Relaxed structures: W3Ge2Si4

Films of W3Ge2Si4 with (010) faces were cut to different thicknesses. Each has the bulk's composition, and bare surfaces. Indices refer to the conventional cell of the ordered crystal (C2/m). On the tetragonal axes of the simpler crystal in which Si and Ge aren't told apart, (010) is of the type {110}. The in-plane lattice was held at the bulk's, and all atoms relaxed.

W3Ge2Si4 (C2/m), relaxed in PBEsol:
{"group": "C2/m", "cell": {"a": 12.127, "b": 4.579, "c": 4.579, "beta": 100.86}, "sites": [["Ge", "4i", 0.0582, 0, 0.7803], ["Si", "4i", 0.1126, 0.5, 0.548], ["Si", "4i", 0.219, 0.5, 0.1098], ["W", "2b", 0, 0.5, 0], ["W", "4i", 0.1706, 0, 0.3341]]}

The (010) surface of W3Ge2Si4 (C2/m), 4.6 Å film, relaxed in PBEsol:
18
Lattice="4.5789 -0.0003 0 -2.284 11.9102 0 0 0 15.29" pbc="T T F"
Ge 0.089 4.825 5.704
Ge 2.206 7.085 5.704
W 2.338 3.801 6.44
W -0.043 8.109 6.44
Si 0.022 2.43 6.583
Si 2.273 9.48 6.583
Si 2.339 1.228 6.891
Si -0.045 10.681 6.891
W 0 0 7.478
W -1.142 5.955 7.812
Si 1.097 4.726 8.399
Si 1.197 7.184 8.399
Si 3.415 3.525 8.707
Si -1.12 8.385 8.707
W 1.099 2.154 8.85
W 1.196 9.756 8.85
Ge 3.348 1.13 9.586
Ge -1.053 10.78 9.586

The (010) surface of W3Ge2Si4 (C2/m), 6.9 Å film, relaxed in PBEsol:
27
Lattice="4.5789 -0.0003 0 -2.284 11.9102 0 0 0 17.5801" pbc="T T F"
Ge -0.053 5.267 6.347
Ge 2.348 6.643 6.347
Si 2.208 1.341 6.424
Si 0.087 10.569 6.424
Si 0.003 2.577 6.494
Si 2.292 9.333 6.494
W 0 0 6.652
W 2.261 3.899 6.673
W 0.034 8.011 6.673
Ge 3.428 0.7 8.79
W 1.154 2.024 8.79
Si 3.45 3.363 8.79
Si 1.164 4.648 8.79
W -1.142 5.955 8.79
Si 1.131 7.262 8.79
Si -1.155 8.547 8.79
W 1.141 9.886 8.79
Ge -1.133 11.21 8.79
W 0 0 10.928
W 2.261 3.899 10.907
W 0.034 8.011 10.907
Si 0.003 2.577 11.086
Si 2.292 9.333 11.086
Si 2.208 1.341 11.156
Ge -0.053 5.267 11.234
Ge 2.348 6.643 11.234
Si 0.087 10.569 11.156

The (010) surface of W3Ge2Si4 (C2/m), 9.2 Å film, relaxed in PBEsol:
36
Lattice="4.5789 -0.0003 0 -2.284 11.9102 0 0 0 19.8701" pbc="T T F"
Ge -0.051 5.205 6.221
Ge 2.346 6.705 6.221
Si 2.237 1.305 6.516
Si 0.028 2.555 6.541
Si 2.267 9.355 6.541
Si 0.058 10.605 6.516
W 2.278 3.847 6.601
W 0.017 8.063 6.601
W 0 0 6.713
Si 1.167 4.627 8.672
W -1.142 5.955 8.677
Si 1.128 7.283 8.672
Si 3.45 3.337 8.763
Si -1.155 8.573 8.763
Ge 3.434 0.694 8.877
W 1.153 2.005 8.883
W 1.142 9.905 8.883
Ge -1.139 11.215 8.877
W 2.284 3.95 10.987
Ge 0.003 5.26 10.993
Ge 2.292 6.65 10.993
W 0.011 7.96 10.987
Si -0.013 2.618 11.107
Si 2.308 9.292 11.107
W 0 0 11.193
Si 2.27 1.328 11.198
Si 0.025 10.582 11.198
W -1.142 5.955 13.157
W 1.159 2.108 13.269
Si 3.409 3.4 13.329
Si -1.114 8.51 13.329
W 1.136 9.802 13.269
Si 1.2 4.65 13.354
Si 1.095 7.26 13.354
Ge 3.488 0.75 13.649
Ge -1.193 11.16 13.649
